Relaxed structures: Y12In3Al

One point defect at a time was put into Y12In3Al: Y vacancy (site 1 of 5); In-on-Y antisite (site 5 of 5); In vacancy (site 1 of 2). The perfect cell has 32 atoms. Its lattice was held, and the atoms relaxed.

Y12In3Al (P4/mmm), relaxed in r2SCAN+D3(BJ):
{"group": "P4/mmm", "cell": {"a": 4.809, "c": 19.256}, "sites": [["Al", "1d", 0.5, 0.5, 0.5], ["In", "1c", 0.5, 0.5, 0], ["In", "2h", 0.5, 0.5, 0.2517], ["Y", "1a", 0, 0, 0], ["Y", "1b", 0, 0, 0.5], ["Y", "2g", 0, 0, 0.2521], ["Y", "4i", 0, 0.5, 0.1259], ["Y", "4i", 0, 0.5, 0.3789]]}

A neutral Y vacancy (site 1 of 5) in Y12In3Al (P4/mmm), 32-atom cell, relaxed in r2SCAN:
{"group": "I4/mmm", "cell": {"a": 6.846, "c": 38.771}, "sites": [["Al", "4d", 0, 0.5, 0.25], ["In", "4c", 0, 0.5, 0], ["In", "8g", 0, 0.5, 0.1227], ["Y", "2b", 0, 0, 0.5], ["Y", "4e", 0, 0, 0.1243], ["Y", "4e", 0, 0, 0.2497], ["Y", "4e", 0, 0, 0.3777], ["Y", "16m", 0.2441, 0.2441, 0.0583], ["Y", "16m", 0.2488, 0.2488, 0.3115]]}

A neutral Y vacancy (site 1 of 5) in Y12In3Al (P4/mmm), 32-atom cell, relaxed in PBEsol:
{"group": "I4/mmm", "cell": {"a": 6.737, "c": 38.132}, "sites": [["Al", "4d", 0, 0.5, 0.25], ["In", "4c", 0, 0.5, 0], ["In", "8g", 0, 0.5, 0.1231], ["Y", "2b", 0, 0, 0.5], ["Y", "4e", 0, 0, 0.1245], ["Y", "4e", 0, 0, 0.2499], ["Y", "4e", 0, 0, 0.377], ["Y", "16m", 0.2452, 0.2452, 0.0591], ["Y", "16m", 0.2493, 0.2493, 0.3116]]}

A neutral Y vacancy (site 1 of 5) in Y12In3Al (P4/mmm), 32-atom cell, relaxed in r2SCAN+D3(BJ):
{"group": "I4/mmm", "cell": {"a": 6.801, "c": 38.512}, "sites": [["Al", "4d", 0, 0.5, 0.25], ["In", "4c", 0, 0.5, 0], ["In", "8g", 0, 0.5, 0.1228], ["Y", "2b", 0, 0, 0.5], ["Y", "4e", 0, 0, 0.1244], ["Y", "4e", 0, 0, 0.2497], ["Y", "4e", 0, 0, 0.3777], ["Y", "16m", 0.2439, 0.2439, 0.0583], ["Y", "16m", 0.2488, 0.2488, 0.3115]]}

A neutral In-on-Y antisite (site 5 of 5) in Y12In3Al (P4/mmm), 32-atom cell, relaxed in r2SCAN:
32
Lattice="-4.8411 4.8411 0 -4.8411 -4.8411 0 0 -4.8411 19.3857" pbc="T T T"
In -7.263 -2.416 0.005
In -7.242 2.426 0.004
Y -4.875 -2.416 2.354
Y -4.827 2.426 2.403
Y -7.264 0.041 2.478
Y -2.422 -0.031 2.478
In -7.347 -2.416 4.715
In -2.29 -2.416 4.706
Y -4.912 -4.647 5.044
Y -4.912 -0.184 5.044
In -5.702 -2.416 7.35
Y -2.523 -4.251 7.354
Y -2.523 -0.58 7.354
Y -4.339 2.426 7.385
Y -4.912 -4.638 9.575
Y -4.912 -0.194 9.575
Al -7.267 -2.416 9.89
Al -2.253 -2.416 9.892
Y -7.251 -4.888 12.025
Y -2.41 -4.784 12.025
Y -4.796 -7.257 12.076
Y -4.883 -2.416 12.149
Y -4.816 -4.84 14.549
In -7.255 -2.416 14.523
In -2.392 -2.416 14.52
Y -4.816 0.009 14.549
Y -7.241 -4.839 16.947
Y -2.4 -4.833 16.947
Y -4.826 -7.257 16.956
Y -4.831 -2.416 16.956
Y -9.669 -4.832 19.348
Y -4.827 -4.84 19.348

A neutral In-on-Y antisite (site 5 of 5) in Y12In3Al (P4/mmm), 32-atom cell, relaxed in PBEsol:
32
Lattice="-4.7637 4.7637 0 -4.7637 -4.7637 0 0 -4.7637 19.0658" pbc="T T T"
In -7.14 -2.377 0.001
In -7.123 2.387 0.001
Y -4.775 -2.377 2.329
Y -7.142 0.026 2.418
Y -2.378 -0.017 2.418
Y -4.75 2.387 2.358
In -2.268 -2.377 4.635
In -7.233 -2.377 4.657
Y -4.825 -4.602 4.929
Y -4.825 -0.152 4.929
Y -2.495 -4.229 7.227
In -5.557 -2.377 7.228
Y -2.495 -0.525 7.227
Y -4.34 2.387 7.249
Y -4.826 -4.6 9.444
Y -4.826 -0.154 9.444
Al -7.175 -2.377 9.701
Al -2.239 -2.377 9.722
Y -7.135 -4.791 11.847
Y -2.371 -4.726 11.847
Y -4.731 -7.141 11.894
Y -4.781 -2.377 11.942
Y -4.739 -4.759 14.305
In -7.134 -2.377 14.287
In -2.355 -2.377 14.285
Y -4.739 0.005 14.305
Y -4.75 -7.141 16.676
Y -7.124 -4.76 16.673
Y -2.36 -4.757 16.673
Y -4.751 -2.377 16.675
Y -9.509 -4.753 19.037
Y -4.745 -4.764 19.037

A neutral In-on-Y antisite (site 5 of 5) in Y12In3Al (P4/mmm), 32-atom cell, relaxed in r2SCAN+D3(BJ):
32
Lattice="-4.8089 4.8089 0 -4.8089 -4.8089 0 0 -4.8089 19.256" pbc="T T T"
In -7.212 -2.399 0.004
In -7.193 2.409 0.003
Y -4.836 -2.399 2.342
Y -4.794 2.409 2.384
Y -7.213 0.037 2.46
Y -2.404 -0.027 2.46
In -7.301 -2.399 4.695
In -2.276 -2.399 4.68
Y -4.877 -4.624 5.008
Y -4.877 -0.175 5.008
Y -2.515 -4.24 7.305
In -5.651 -2.399 7.301
Y -2.515 -0.559 7.305
Y -4.339 2.409 7.334
Y -4.877 -4.618 9.514
Y -4.877 -0.181 9.514
Al -7.226 -2.399 9.81
Al -2.24 -2.399 9.821
Y -7.202 -4.85 11.947
Y -2.393 -4.758 11.947
Y -4.766 -7.208 12.002
Y -4.842 -2.399 12.064
In -7.205 -2.399 14.425
In -2.376 -2.399 14.423
Y -4.783 -4.806 14.452
Y -4.783 0.007 14.452
Y -4.794 -7.208 16.843
Y -7.192 -4.806 16.834
Y -2.384 -4.801 16.834
Y -4.797 -2.399 16.843
Y -9.603 -4.799 19.219
Y -4.794 -4.809 19.219

A neutral In vacancy (site 1 of 2) in Y12In3Al (P4/mmm), 32-atom cell, relaxed in r2SCAN:
{"group": "I4/mmm", "cell": {"a": 6.846, "c": 38.771}, "sites": [["Al", "4e", 0, 0, 0.2501], ["In", "2b", 0, 0, 0.5], ["In", "4e", 0, 0, 0.1267], ["In", "4e", 0, 0, 0.374], ["Y", "4c", 0, 0.5, 0], ["Y", "4d", 0, 0.5, 0.25], ["Y", "8g", 0, 0.5, 0.1265], ["Y", "16m", 0.2455, 0.2455, 0.4355], ["Y", "16m", 0.2495, 0.2495, 0.3102]]}

A neutral In vacancy (site 1 of 2) in Y12In3Al (P4/mmm), 32-atom cell, relaxed in PBEsol:
{"group": "I4/mmm", "cell": {"a": 6.737, "c": 38.132}, "sites": [["Al", "4e", 0, 0, 0.25], ["In", "2b", 0, 0, 0.5], ["In", "4e", 0, 0, 0.1267], ["In", "4e", 0, 0, 0.3745], ["Y", "4c", 0, 0.5, 0], ["Y", "4d", 0, 0.5, 0.25], ["Y", "8g", 0, 0.5, 0.1257], ["Y", "16m", 0.2466, 0.2466, 0.4363], ["Y", "16m", 0.25, 0.25, 0.3107]]}

A neutral In vacancy (site 1 of 2) in Y12In3Al (P4/mmm), 32-atom cell, relaxed in r2SCAN+D3(BJ):
{"group": "I4/mmm", "cell": {"a": 6.801, "c": 38.512}, "sites": [["Al", "4e", 0, 0, 0.2501], ["In", "2b", 0, 0, 0.5], ["In", "4e", 0, 0, 0.1266], ["In", "4e", 0, 0, 0.3741], ["Y", "4c", 0, 0.5, 0], ["Y", "4d", 0, 0.5, 0.25], ["Y", "8g", 0, 0.5, 0.1264], ["Y", "16m", 0.2462, 0.2462, 0.4358], ["Y", "16m", 0.2496, 0.2496, 0.3103]]}
